Tetragonal HfSi2C3 from first principles

HfSi2C3 was derived from NbSi2C3 (I-4m2; itself made from SiC by substitution) by replacing Nb by Hf.

We optimised the atoms and lattice with plane-wave r2SCAN in VASP, keeping the symmetry. For comparison we relaxed it with PBEsol (VASP) and the machine-learned potential PET-OMat-S.

Computing times, on virtual CPUs of a shared server
Method | k-points | One run
r2SCAN (VASP) | 11×11×11 | 2.6 min on 1 CPU
PBEsol (VASP) | 11×11×11 | 71 s on 1 CPU
SCAN (VASP) | 11×11×11 | 6 min on 1 CPU
PET-OMat-S | n/a | under 1 s on 1 CPU
One run is the wall time to compute the 6-atom cell from scratch, at fixed geometry with those k-points, plus any analysis of its bands, orbitals and charges, which differs between methods.

The formation energy's elemental references include diamond-cubic C.

Property | Method and value
Band gap (eV) | r2SCAN gives 0.62, PBEsol gives 0.24
Formation energy (eV/atom) | r2SCAN gives −0.179, PBEsol gives −0.053, PET-OMat-S gives −0.084
Volume per atom (Å³) | r2SCAN gives 12.10, PBEsol gives 12.04, PET-OMat-S gives 12.26
Bulk modulus (GPa) | PET-OMat-S gives 180
Harmonic-mean electron mass (m_e) | r2SCAN gives 0.290

In r2SCAN the gap is direct; the valence edge is mainly C p.

At 0 K, PET-OMat-S finds no imaginary vibration in a supercell of 24 atoms.

The crystal is tetragonal (I-4m2). Its primitive cell in extended XYZ format, in Å:
6
Lattice="0 0 -3.226 0 3.226 0 6.9759 -1.613 -1.613" pbc="T T T"
C 4.873 0 -3.226
C 0 0 0
C 2.103 1.613 -1.613
Si 1.071 1.613 -3.226
Si 5.905 1.613 -3.226
Hf 3.488 0 -1.613

Hf has 4 C at 2.13 Å; Si has 4 C at 1.91 to 1.94 Å.